Relaxed structures: Ti5VC2N4

In Ti5VC2N4, one Ti atom in 15 (site 4 of 5) was replaced by Hf or W. All runs used one cell of 36 atoms, in which the atoms and the lattice relaxed.

Ti5VC2N4 (Cm), relaxed in r2SCAN:
{"group": "Cm", "cell": {"a": 9.947, "b": 2.997, "c": 8.48, "beta": 115.25}, "sites": [["C", "2a", 0.0009, 0, 0.2484], ["C", "2a", 0.1627, 0.5, 0.0807], ["N", "2a", 0.1682, 0.5, 0.5858], ["N", "2a", 0.3309, 0, 0.9135], ["N", "2a", 0.3363, 0, 0.4211], ["N", "2a", 0.4995, 0.5, 0.7493], ["Ti", "2a", 0.0022, 0, 0.4928], ["Ti", "2a", 0.1605, 0.5, 0.8357], ["Ti", "2a", 0.1659, 0.5, 0.3288], ["Ti", "2a", 0.3311, 0, 0.161], ["Ti", "2a", 0.3359, 0, 0.6736], ["V", "2a", 0.006, 0, 0.0092]]}

Ti5VC2N4 (Cm), relaxed in PBEsol:
{"group": "Cm", "cell": {"a": 9.875, "b": 2.974, "c": 8.42, "beta": 115.25}, "sites": [["C", "2a", 0.0003, 0, 0.2475], ["C", "2a", 0.1621, 0.5, 0.0807], ["N", "2a", 0.1684, 0.5, 0.5855], ["N", "2a", 0.332, 0, 0.9148], ["N", "2a", 0.3356, 0, 0.4198], ["N", "2a", 0.4999, 0.5, 0.7501], ["Ti", "2a", 0.0019, 0, 0.4949], ["Ti", "2a", 0.1622, 0.5, 0.8345], ["Ti", "2a", 0.1664, 0.5, 0.3309], ["Ti", "2a", 0.3308, 0, 0.1618], ["Ti", "2a", 0.3359, 0, 0.6724], ["V", "2a", 0.0044, 0, 0.0071]]}

Hf substituting for Ti (site 4 of 5) in Ti5VC2N4 (Cm), 1 in 15, relaxed in r2SCAN:
36
Lattice="-5.0012 -4.5191 0.0027 -5.0012 4.5191 0.0027 3.6414 0 -7.7131" pbc="T T T"
V -1.344 -1.506 -7.641
V -6.332 0.02 -7.602
V -1.331 1.486 -7.604
C -0.023 -3.012 -7.085
C -0.023 -0.001 -7.085
C -0.028 3.013 -7.089
Ti 1.353 -1.506 -6.462
Ti -3.636 0 -6.466
Ti 1.365 1.507 -6.468
C -2.261 -1.506 -5.795
C -7.258 -0.001 -5.795
C -2.256 1.507 -5.797
Ti -0.901 -3.023 -5.201
Ti -0.901 0.01 -5.201
Ti -0.895 3.013 -5.187
N -4.53 -3.011 -4.462
N -4.53 -0.002 -4.462
N -4.52 3.013 -4.497
Ti -3.163 -1.506 -3.947
Ti -8.103 0.006 -3.927
Ti -3.102 1.5 -3.929
N -6.816 -1.506 -3.194
N -1.836 0.024 -3.207
N -6.837 1.482 -3.204
Ti -5.455 -2.963 -2.515
Ti -5.455 -0.05 -2.515
Hf -5.454 3.013 -2.529
N -4.086 -1.506 -1.93
N -9.064 0.025 -1.919
N -4.063 1.482 -1.921
Ti -2.827 -3.012 -1.245
Ti -7.752 -1.506 -1.224
Ti -2.827 -0.001 -1.245
N -6.377 0.001 -0.663
N -1.375 1.506 -0.666
N -1.397 -1.506 -0.623

Hf substituting for Ti (site 4 of 5) in Ti5VC2N4 (Cm), 1 in 15, relaxed in PBEsol:
36
Lattice="-4.9647 -4.4853 0.0019 -4.9647 4.4853 0.0019 3.6137 0 -7.6568" pbc="T T T"
V -1.341 -1.495 -7.603
V -6.293 0.018 -7.565
V -1.329 1.477 -7.567
C -0.03 -2.989 -7.033
C -0.03 -0.001 -7.033
C -0.033 2.99 -7.038
Ti 1.339 -1.495 -6.411
Ti -3.615 -0.002 -6.414
Ti 1.35 1.497 -6.416
C -2.247 -1.495 -5.761
C -2.242 1.496 -5.763
C -2.242 4.484 -5.763
Ti -0.899 -2.999 -5.146
Ti -0.899 0.009 -5.146
Ti -0.891 2.99 -5.129
N -4.491 2.99 -4.478
N -4.502 -2.991 -4.442
N -4.502 0.001 -4.442
Ti -3.15 -1.495 -3.893
Ti -8.062 0.006 -3.885
Ti -3.097 1.489 -3.887
N -6.765 -1.495 -3.175
N -1.823 0.03 -3.186
N -6.788 1.465 -3.184
Ti -5.41 -2.947 -2.506
Ti -5.41 -0.043 -2.506
Hf -5.41 2.99 -2.515
N -4.055 -1.495 -1.91
N -8.995 0.029 -1.899
N -4.03 1.466 -1.901
Ti -2.782 -2.99 -1.248
Ti -7.677 -1.495 -1.237
Ti -2.782 0 -1.248
N -1.379 -1.495 -0.607
N -6.323 0.003 -0.647
N -1.358 1.492 -0.649

W substituting for Ti (site 4 of 5) in Ti5VC2N4 (Cm), 1 in 15, relaxed in r2SCAN:
36
Lattice="-4.9791 -4.5087 -0.0014 -4.9791 4.5087 -0.0014 3.619 0 -7.6633" pbc="T T T"
V -1.326 -1.503 -7.596
V -6.308 -0.018 -7.618
V -1.329 1.52 -7.616
C -0.036 -3.007 -7.041
C -0.036 0.001 -7.041
C -0.028 3.006 -7.047
Ti 1.36 -1.503 -6.431
Ti -3.625 -0.001 -6.434
Ti 1.354 1.504 -6.433
C -2.249 -1.503 -5.761
C -7.228 0.002 -5.766
C -2.249 1.501 -5.764
Ti -0.899 -3.007 -5.144
Ti -0.899 0.001 -5.144
Ti -0.9 3.006 -5.143
N -4.51 3.006 -4.45
N -4.514 -3.004 -4.439
N -4.514 -0.002 -4.439
Ti -3.14 -1.503 -3.898
Ti -8.106 -0.005 -3.884
Ti -3.127 1.508 -3.883
N -6.784 -1.503 -3.175
N -1.795 -0.009 -3.176
N -6.774 1.512 -3.177
Ti -5.446 -2.99 -2.501
Ti -5.446 -0.016 -2.501
W -5.371 3.006 -2.456
N -4.061 -4.473 -1.914
N -4.076 -1.503 -1.926
N -4.061 1.467 -1.914
Ti -2.811 -3.022 -1.267
Ti -2.811 0.016 -1.267
Ti -2.79 3.006 -1.266
N -6.352 0.002 -0.666
N -1.373 1.5 -0.665
N -1.395 -1.503 -0.643

W substituting for Ti (site 4 of 5) in Ti5VC2N4 (Cm), 1 in 15, relaxed in PBEsol:
36
Lattice="-4.942 -4.4749 -0.0021 -4.942 4.4749 -0.0021 3.591 0 -7.6138" pbc="T T T"
V -1.33 -1.492 -7.57
V -6.271 -0.004 -7.568
V -1.329 1.495 -7.566
C -0.042 -2.986 -6.998
C -0.042 0.003 -6.998
C -0.038 2.983 -7.004
Ti 1.337 -1.492 -6.382
Ti -3.604 -0.003 -6.387
Ti 1.338 1.494 -6.385
C -2.235 -1.492 -5.73
C -7.176 0.002 -5.736
C -2.234 1.49 -5.734
Ti -0.895 -2.983 -5.096
Ti -5.834 -1.492 -5.095
Ti -0.895 0 -5.096
N -4.485 -2.985 -4.42
N -4.485 0.002 -4.42
N -4.469 2.983 -4.433
Ti -3.128 -1.492 -3.854
Ti -8.047 0.006 -3.85
Ti -3.105 1.486 -3.848
N -6.732 -1.492 -3.159
N -1.79 0.003 -3.164
N -6.732 1.488 -3.166
Ti -5.39 -2.971 -2.493
Ti -5.39 -0.013 -2.493
W -5.368 2.983 -2.481
N -4.033 -4.453 -1.896
N -4.043 -1.492 -1.908
N -4.033 1.47 -1.896
Ti -2.759 -2.991 -1.265
Ti -2.759 0.008 -1.265
Ti -2.743 2.983 -1.263
N -6.298 0.003 -0.652
N -1.356 1.488 -0.65
N -1.375 -1.492 -0.628
